Relaxed structures: ScTaO4

Hydrostatic pressure was applied to ScTaO4. The atoms and the lattice relaxed at each pressure.

ScTaO4 (Cmc21), at 5 GPa, relaxed in PBEsol (VASP):
{"group": "Cmc2_1", "cell": {"a": 3.712, "b": 15.206, "c": 5.132}, "sites": [["O", "4a", 0, 0.1079, 0.8041], ["O", "4a", 0, 0.2914, 0.4385], ["O", "4a", 0, 0.3313, 0.9256], ["O", "4a", 0, 0.4792, 0.5542], ["Sc", "4a", 0, 0.2074, 0.1275], ["Ta", "4a", 0, 0.4129, 0.2167]]}

ScTaO4 (Cmc21), at 10 GPa, relaxed in PBEsol (VASP):
{"group": "Cmc2_1", "cell": {"a": 3.699, "b": 14.877, "c": 5.065}, "sites": [["O", "4a", 0, 0.1065, 0.7963], ["O", "4a", 0, 0.2912, 0.4372], ["O", "4a", 0, 0.331, 0.9208], ["O", "4a", 0, 0.4723, 0.5698], ["Sc", "4a", 0, 0.2044, 0.1294], ["Ta", "4a", 0, 0.4138, 0.2131]]}

ScTaO4 (Cmc21), at 15 GPa, relaxed in PBEsol (VASP):
{"group": "Cmc2_1", "cell": {"a": 3.69, "b": 14.624, "c": 4.998}, "sites": [["O", "4a", 0, 0.1051, 0.7891], ["O", "4a", 0, 0.2913, 0.4367], ["O", "4a", 0, 0.3296, 0.9184], ["O", "4a", 0, 0.4676, 0.5802], ["Sc", "4a", 0, 0.2017, 0.1321], ["Ta", "4a", 0, 0.4143, 0.2102]]}
